Crystal record: MgPbCSe (R3m)

MgPbCSe was built from MgGeCSe (R3m; itself made from InAs by substitution) by replacing Ge by Pb.

Method
We optimised the atoms and lattice with plane-wave PBEsol in VASP, keeping the symmetry. We then ran r2SCAN+D3(BJ) (GPAW) on the result. For comparison we relaxed it with the machine-learned potential MACE-MPA-0.

Computing times, on virtual CPUs of a shared server
Method | k-points | One run
PBEsol (VASP) | 11×11×11 | not given
r2SCAN+D3(BJ) (GPAW) | 11×11×11 | 5.4 min on 8 CPUs
MACE-MPA-0 | n/a | under 1 s on 1 CPU
One run is the wall time to compute the 4-atom cell from scratch, at fixed geometry with those k-points, plus any analysis of its bands, orbitals and charges, which differs between methods.

The density of states is a broadened average over interpolated bands, and can be 20% or more from the value at the Fermi level itself. The formation energy's elemental references include diamond-cubic C. The Fermi velocity is from interpolated bands, which at times puts it 10 to 20% too low.

Structure
The crystal is trigonal, R3m (No. 160, hexagonal axes), with a = 3.916 Å, c = 20.487 Å. Its sites are C 3a (0, 0, 0.5055); Mg 3a (0, 0, 0.8547); Pb 3a (0, 0, 0.4016); Se 3a (0, 0, 0.9882).

Stability
At 0 K, local-orbital LDA in the program SIESTA finds no imaginary vibration at the zone centre, though MACE-MPA-0 finds almost no stiffness against one strain. In PBEsol it is unstable against its elements.

Properties
Formation energy (eV/atom): PBEsol gives 0.600, MACE-MPA-0 gives 0.496
Volume per atom (Å³): PBEsol gives 22.68, MACE-MPA-0 gives 23.80
Density of states at E_F (states/eV per atom): PBEsol gives 0.26, r2SCAN+D3(BJ) gives 0.13
Highest phonon at Γ (cm⁻¹): MACE-MPA-0 gives 446
Mean Fermi velocity (10⁵ m/s): PBEsol gives 2.7

It has no band gap in PBEsol.